Relaxed structures: NbNiSn

In NbNiSn, every Nb atom was replaced by Ti, Mo or Hf. Each began in the structure of NbNiSn, and the atoms and the lattice relaxed within its symmetry.

TiNiSn (P63/mmc), relaxed in r2SCAN:
{"group": "P6_3/mmc", "cell": {"a": 4.386, "c": 5.671}, "sites": [["Ni", "2c", "1/3", "2/3", 0.25], ["Sn", "2d", "1/3", "2/3", 0.75], ["Ti", "2a", 0, 0, 0]]}

TiNiSn (P63/mmc), relaxed in PBEsol:
{"group": "P6_3/mmc", "cell": {"a": 4.365, "c": 5.614}, "sites": [["Ni", "2c", "1/3", "2/3", 0.25], ["Sn", "2d", "1/3", "2/3", 0.75], ["Ti", "2a", 0, 0, 0]]}

MoNiSn (P63/mmc), relaxed in PBEsol:
{"group": "P6_3/mmc", "cell": {"a": 4.392, "c": 5.435}, "sites": [["Mo", "2a", 0, 0, 0], ["Ni", "2c", "1/3", "2/3", 0.25], ["Sn", "2d", "1/3", "2/3", 0.75]]}

HfNiSn (P63/mmc), unstable to distortion according to a learned potential, relaxed in r2SCAN:
{"group": "P6_3/mmc", "cell": {"a": 4.442, "c": 6.107}, "sites": [["Hf", "2a", 0, 0, 0], ["Ni", "2c", "1/3", "2/3", 0.25], ["Sn", "2d", "1/3", "2/3", 0.75]]}

HfNiSn (P63/mmc), unstable to distortion according to a learned potential, relaxed in PBEsol:
{"group": "P6_3/mmc", "cell": {"a": 4.431, "c": 6.017}, "sites": [["Hf", "2a", 0, 0, 0], ["Ni", "2c", "1/3", "2/3", 0.25], ["Sn", "2d", "1/3", "2/3", 0.75]]}

MoNiSn (P63/mmc), held on the lattice of NbNiSn, spin-polarized, relaxed in r2SCAN:
{"group": "P6_3/mmc", "cell": {"a": 4.403, "c": 5.825}, "sites": [["Mo", "2a", 0, 0, 0], ["Ni", "2c", "1/3", "2/3", 0.25], ["Sn", "2d", "1/3", "2/3", 0.75]]}

MoNiSn (P63/mmc), held on the lattice of NbNiSn, spin-polarized, relaxed in PBEsol:
{"group": "P6_3/mmc", "cell": {"a": 4.38, "c": 5.779}, "sites": [["Mo", "2a", 0, 0, 0], ["Ni", "2c", "1/3", "2/3", 0.25], ["Sn", "2d", "1/3", "2/3", 0.75]]}
